Relaxed structures: Ba2AgSbO6

In Ba2AgSbO6, every Sb atom was replaced by P or As. Each began in the structure of Ba2AgSbO6, and the atoms and the lattice relaxed within its symmetry.

Ba2AgSbO6 (I4/m), relaxed in N12 (VASP):
{"group": "I4/m", "cell": {"a": 5.589, "c": 9.21}, "sites": [["Ag", "2a", 0, 0, 0], ["Ba", "4d", 0, 0.5, 0.25], ["O", "4e", 0, 0, 0.29], ["O", "8h", 0.1951, 0.6969, 0.5], ["Sb", "2b", 0, 0, 0.5]]}

Ba2AgSbO6 (I4/m), relaxed in HISS (our DFT code):
{"group": "I4/m", "cell": {"a": 5.553, "c": 9.211}, "sites": [["Ag", "2a", 0, 0, 0], ["Ba", "4d", 0, 0.5, 0.25], ["O", "4e", 0, 0, 0.2928], ["O", "8h", 0.2039, 0.2925, 0], ["Sb", "2b", 0, 0, 0.5]]}

Ba2AgPO6 (I4/m), relaxed in PBEsol (our DFT code):
{"group": "I4/m", "cell": {"a": 5.382, "c": 8.828}, "sites": [["Ag", "2a", 0, 0, 0], ["Ba", "4d", 0, 0.5, 0.25], ["O", "4e", 0, 0, 0.3129], ["O", "8h", 0.186, 0.7231, 0.5], ["P", "2b", 0, 0, 0.5]]}

Ba2AgPO6 (I4/m), relaxed in r2SCAN (our DFT code):
{"group": "I4/m", "cell": {"a": 5.433, "c": 8.819}, "sites": [["Ag", "2a", 0, 0, 0], ["Ba", "4d", 0, 0.5, 0.25], ["O", "4e", 0, 0, 0.3145], ["O", "8h", 0.1912, 0.7279, 0.5], ["P", "2b", 0, 0, 0.5]]}

Ba2AgPO6 (I4/m), relaxed in N12 (VASP):
{"group": "I4/m", "cell": {"a": 5.473, "c": 8.732}, "sites": [["Ag", "2a", 0, 0, 0], ["Ba", "4d", 0, 0.5, 0.25], ["O", "4e", 0, 0, 0.3077], ["O", "8h", 0.1711, 0.7378, 0.5], ["P", "2b", 0, 0, 0.5]]}

Ba2AgPO6 (I4/m), relaxed in HISS (our DFT code):
{"group": "I4/m", "cell": {"a": 5.35, "c": 8.784}, "sites": [["Ag", "2a", 0, 0, 0], ["Ba", "4d", 0, 0.5, 0.25], ["O", "4e", 0, 0, 0.318], ["O", "8h", 0.2035, 0.728, 0.5], ["P", "2b", 0, 0, 0.5]]}

Ba2AgAsO6 (I4/m), relaxed in PBEsol (our DFT code):
{"group": "I4/m", "cell": {"a": 5.491, "c": 8.937}, "sites": [["Ag", "2a", 0, 0, 0], ["As", "2b", 0, 0, 0.5], ["Ba", "4d", 0, 0.5, 0.25], ["O", "4e", 0, 0, 0.3002], ["O", "8h", 0.1928, 0.7085, 0.5]]}

Ba2AgAsO6 (I4/m), relaxed in r2SCAN (our DFT code):
{"group": "I4/m", "cell": {"a": 5.533, "c": 8.927}, "sites": [["Ag", "2a", 0, 0, 0], ["As", "2b", 0, 0, 0.5], ["Ba", "4d", 0, 0.5, 0.25], ["O", "4e", 0, 0, 0.3016], ["O", "8h", 0.1984, 0.7159, 0.5]]}

Ba2AgAsO6 (I4/m), relaxed in N12 (VASP):
{"group": "I4/m", "cell": {"a": 5.493, "c": 8.944}, "sites": [["Ag", "2a", 0, 0, 0], ["As", "2b", 0, 0, 0.5], ["Ba", "4d", 0, 0.5, 0.25], ["O", "4e", 0, 0, 0.301], ["O", "8h", 0.1916, 0.7121, 0.5]]}

Ba2AgAsO6 (I4/m), relaxed in HISS (our DFT code):
{"group": "I4/m", "cell": {"a": 5.459, "c": 8.887}, "sites": [["Ag", "2a", 0, 0, 0], ["As", "2b", 0, 0, 0.5], ["Ba", "4d", 0, 0.5, 0.25], ["O", "4e", 0, 0, 0.3048], ["O", "8h", 0.2086, 0.7199, 0.5]]}

Ba2AgAsO6 (I4/m), held on the lattice of Ba2AgSbO6, relaxed in HSE06 (our DFT code):
{"group": "I4/m", "cell": {"a": 5.585, "c": 9.305}, "sites": [["Ag", "2a", 0, 0, 0], ["As", "2b", 0, 0, 0.5], ["Ba", "4d", 0, 0.5, 0.25], ["O", "4e", 0, 0, 0.3111], ["O", "8h", 0.1972, 0.7098, 0.5]]}

Ba2AgAsO6 (I4/m), held on the lattice of Ba2AgSbO6, relaxed in PBEsol (our DFT code):
{"group": "I4/m", "cell": {"a": 5.592, "c": 9.207}, "sites": [["Ag", "2a", 0, 0, 0], ["As", "2b", 0, 0, 0.5], ["Ba", "4d", 0, 0.5, 0.25], ["O", "4e", 0, 0, 0.3057], ["O", "8h", 0.1911, 0.7066, 0.5]]}

Ba2AgAsO6 (I4/m), held on the lattice of Ba2AgSbO6, relaxed in r2SCAN (our DFT code):
{"group": "I4/m", "cell": {"a": 5.63, "c": 9.212}, "sites": [["Ag", "2a", 0, 0, 0], ["As", "2b", 0, 0, 0.5], ["Ba", "4d", 0, 0.5, 0.25], ["O", "4e", 0, 0, 0.3073], ["O", "8h", 0.1955, 0.7132, 0.5]]}

Ba2AgAsO6 (I4/m), held on the lattice of Ba2AgSbO6, relaxed in N12 (VASP):
{"group": "I4/m", "cell": {"a": 5.589, "c": 9.209}, "sites": [["Ag", "2a", 0, 0, 0], ["As", "2b", 0, 0, 0.5], ["Ba", "4d", 0, 0.5, 0.25], ["O", "4e", 0, 0, 0.3062], ["O", "8h", 0.1889, 0.7107, 0.5]]}

Ba2AgAsO6 (I4/m), held on the lattice of Ba2AgSbO6, relaxed in HISS (our DFT code):
{"group": "I4/m", "cell": {"a": 5.553, "c": 9.213}, "sites": [["Ag", "2a", 0, 0, 0], ["As", "2b", 0, 0, 0.5], ["Ba", "4d", 0, 0.5, 0.25], ["O", "4e", 0, 0, 0.3115], ["O", "8h", 0.2061, 0.7163, 0.5]]}
